Relaxed structures: Pt3Se5S

In a sheet of Pt3Se5S, a fraction x of the S atoms was replaced by Te. Every composition used one cell of 18 atoms with 2 of these sites, and the atoms and the in-plane lattice relaxed.

A sheet of Pt3Se5S, relaxed in PBEsol (GPAW):
18
Lattice="0 11.0138 0 -6.3531 0 0 0 0 15.587" pbc="T T F"
Se -4.26 0 6.483
Se -1.046 1.858 6.483
Se -4.222 3.649 6.483
Se -1.083 5.507 6.483
Se -4.222 7.364 6.483
Se -1.046 9.156 6.483
Pt -0.027 0 7.791
Pt -3.163 1.812 7.792
Pt -6.34 3.695 7.792
Pt -3.204 5.507 7.791
Pt -6.34 7.319 7.792
Pt -3.163 9.202 7.792
S -2.118 0 8.958
S -5.294 5.507 8.958
Se -5.295 1.836 9.105
Se -2.118 3.671 9.105
Se -2.118 7.342 9.105
Se -5.295 9.178 9.105

A sheet of Pt6TeSe10S, relaxed in PBEsol (GPAW):
18
Lattice="0 11.1181 0 -6.4127 0 0 0 0 15.7144" pbc="T T F"
Se -4.291 3.696 6.477
Se -1.102 5.559 6.499
Se -4.291 7.422 6.477
Se -4.231 0 6.58
Se -1.056 1.837 6.602
Se -1.056 9.281 6.602
Pt -6.409 3.741 7.814
Pt -3.247 5.559 7.779
Pt -6.409 7.377 7.814
Pt -6.37 0 7.901
Pt -3.209 1.891 7.866
Pt -3.209 9.227 7.866
S -5.344 5.559 8.942
Se -2.143 3.768 9.119
Se -2.143 7.35 9.119
Se -5.339 1.915 9.154
Se -5.339 9.203 9.154
Te -2.143 0 9.35

A sheet of Pt3TeSe5, relaxed in PBEsol (GPAW):
18
Lattice="0 11.2315 0 -6.4779 0 0 0 0 15.7475" pbc="T T F"
Se -4.282 0 6.55
Se -1.097 1.841 6.551
Se -4.336 3.775 6.551
Se -1.043 5.616 6.55
Se -4.336 7.457 6.551
Se -1.097 9.391 6.551
Pt -6.449 0 7.842
Pt -3.253 1.897 7.842
Pt -0.015 3.719 7.842
Pt -3.21 5.616 7.842
Pt -0.015 7.513 7.842
Pt -3.253 9.334 7.842
Se -5.399 1.872 9.12
Se -2.16 3.744 9.12
Se -2.16 7.488 9.12
Se -5.399 9.36 9.12
Te -2.16 0 9.287
Te -5.399 5.616 9.287
